Relaxed structures: CaTiIr2Ge

Films of CaTiIr2Ge with (100) faces were cut to different thicknesses. Each has the bulk's composition, and bare surfaces. Indices refer to the conventional cell of the ordered crystal (I-4m2). The in-plane lattice was held at the bulk's, and all atoms relaxed.

CaTiIr2Ge (I-4m2), relaxed in r2SCAN+D3(BJ)+SOC:
{"group": "I-4m2", "cell": {"a": 4.026, "c": 11.213}, "sites": [["Ca", "2a", 0, 0, 0], ["Ge", "2d", 0, 0.5, 0.75], ["Ir", "4e", 0, 0, 0.3858], ["Ti", "2c", 0, 0.5, 0.25]]}

The (100) surface of CaTiIr2Ge (I-4m2), 4.0 Å film, relaxed in r2SCAN:
10
Lattice="11.2574 0 0 0 4.0509 0 0 0 15.0125" pbc="T T F"
Ca 5.499 2.025 6.448
Ge 2.642 0 6.548
Ti 8.621 0 6.465
Ir 1.343 2.025 6.815
Ir 10.038 2.025 6.778
Ir 4.409 0 8.234
Ir 6.971 0 8.198
Ti 2.992 2.025 8.548
Ge 8.271 2.025 8.465
Ca 11.128 0 8.565

The (100) surface of CaTiIr2Ge (I-4m2), 4.0 Å film, relaxed in PBEsol:
10
Lattice="11.2142 0 0 0 4.0251 0 0 0 15.0125" pbc="T T F"
Ge 2.625 0 6.479
Ti 8.574 0 6.543
Ca 5.532 2.013 6.465
Ir 1.315 2.013 6.75
Ir 9.989 2.013 6.835
Ir 4.382 0 8.178
Ir 6.923 0 8.263
Ca 11.139 0 8.547
Ti 2.967 2.013 8.47
Ge 8.232 2.013 8.533

The (100) surface of CaTiIr2Ge (I-4m2), 4.0 Å film, relaxed in r2SCAN+D3(BJ)+SOC:
10
Lattice="11.213 0 0 0 4.0265 0 0 0 15.0125" pbc="T T F"
Ti 8.578 0 6.436
Ca 5.457 2.013 6.46
Ge 2.65 0 6.572
Ir 10.005 2.013 6.736
Ir 1.342 2.013 6.807
Ir 6.948 0 8.206
Ir 4.399 0 8.277
Ge 8.257 2.013 8.44
Ca 11.063 0 8.552
Ti 2.972 2.013 8.577

The (100) surface of CaTiIr2Ge (I-4m2), 6.0 Å film, relaxed in r2SCAN:
15
Lattice="11.2574 0 0 0 4.0509 0 0 0 17.0251" pbc="T T F"
Ge 2.682 0 6.524
Ir 1.354 2.025 6.464
Ti 8.628 0 6.556
Ir 10.026 2.025 6.609
Ca 5.545 2.025 6.689
Ca 0.035 0 8.513
Ir 4.225 0 8.513
Ir 6.969 0 8.513
Ti 2.612 2.025 8.513
Ge 8.491 2.025 8.513
Ca 5.545 2.025 10.336
Ir 10.026 2.025 10.416
Ge 2.682 0 10.502
Ti 8.628 0 10.469
Ir 1.354 2.025 10.561

The (100) surface of CaTiIr2Ge (I-4m2), 6.0 Å film, relaxed in PBEsol:
15
Lattice="11.2142 0 0 0 4.0251 0 0 0 17.0251" pbc="T T F"
Ge 2.678 0 6.529
Ir 1.338 2.013 6.478
Ti 8.595 0 6.571
Ir 9.989 2.013 6.62
Ca 5.536 2.013 6.707
Ca 0.026 0 8.513
Ir 4.218 0 8.513
Ir 6.929 0 8.513
Ti 2.604 2.013 8.513
Ge 8.45 2.013 8.513
Ca 5.536 2.013 10.318
Ir 9.989 2.013 10.405
Ge 2.678 0 10.496
Ti 8.595 0 10.454
Ir 1.338 2.013 10.547

The (100) surface of CaTiIr2Ge (I-4m2), 6.0 Å film, relaxed in r2SCAN+D3(BJ)+SOC:
15
Lattice="11.213 0 0 0 4.0265 0 0 0 17.0251" pbc="T T F"
Ge 2.68 0 6.521
Ir 1.349 2.013 6.453
Ti 8.585 0 6.55
Ir 9.991 2.013 6.607
Ca 5.516 2.013 6.673
Ca 0.03 0 8.513
Ir 4.226 0 8.513
Ir 6.927 0 8.513
Ti 2.607 2.013 8.513
Ge 8.457 2.013 8.513
Ca 5.516 2.013 10.352
Ir 9.991 2.013 10.419
Ge 2.68 0 10.504
Ti 8.585 0 10.475
Ir 1.349 2.013 10.572

The (100) surface of CaTiIr2Ge (I-4m2), 8.1 Å film, relaxed in r2SCAN:
20
Lattice="11.2574 0 0 0 4.0509 0 0 0 19.0376" pbc="T T F"
Ge 2.671 0 6.504
Ti 8.653 0 6.541
Ir 1.362 2.025 6.519
Ca 5.488 2.025 6.553
Ir 10.053 2.025 6.672
Ir 4.305 0 8.427
Ir 6.922 0 8.359
Ti 2.716 2.025 8.516
Ge 8.461 2.025 8.524
Ca 0.026 0 8.578
Ge 2.833 0 10.514
Ti 8.345 0 10.522
Ca 5.655 2.025 10.46
Ir 9.934 2.025 10.611
Ir 1.293 2.025 10.679
Ir 4.424 0 12.366
Ir 6.99 0 12.519
Ca 11.117 0 12.485
Ti 3.025 2.025 12.497
Ge 8.3 2.025 12.534

The (100) surface of CaTiIr2Ge (I-4m2), 8.1 Å film, relaxed in PBEsol:
20
Lattice="11.2142 0 0 0 4.0251 0 0 0 19.0376" pbc="T T F"
Ge 2.668 0 6.509
Ir 1.346 2.013 6.538
Ti 8.617 0 6.568
Ca 5.482 2.013 6.587
Ir 10.016 2.013 6.694
Ir 4.29 0 8.434
Ir 6.887 0 8.369
Ti 2.712 2.013 8.517
Ge 8.419 2.013 8.539
Ca 0.026 0 8.58
Ge 2.812 0 10.499
Ti 8.319 0 10.52
Ca 5.633 2.013 10.457
Ir 9.897 2.013 10.604
Ir 1.28 2.013 10.669
Ir 4.409 0 12.343
Ir 6.953 0 12.499
Ca 11.089 0 12.45
Ti 3.01 2.013 12.47
Ge 8.275 2.013 12.529

The (100) surface of CaTiIr2Ge (I-4m2), 8.1 Å film, relaxed in r2SCAN+D3(BJ)+SOC:
20
Lattice="11.213 0 0 0 4.0265 0 0 0 19.0376" pbc="T T F"
Ge 2.666 0 6.514
Ti 8.617 0 6.533
Ir 1.353 2.013 6.508
Ca 5.458 2.013 6.556
Ir 10.019 2.013 6.661
Ir 4.294 0 8.435
Ir 6.89 0 8.358
Ti 2.706 2.013 8.522
Ge 8.43 2.013 8.518
Ca 0.025 0 8.577
Ge 2.824 0 10.52
Ti 8.312 0 10.515
Ca 5.631 2.013 10.46
Ir 9.9 2.013 10.602
Ir 1.283 2.013 10.68
Ir 4.413 0 12.377
Ir 6.959 0 12.53
Ca 11.065 0 12.481
Ti 3.011 2.013 12.505
Ge 8.273 2.013 12.523
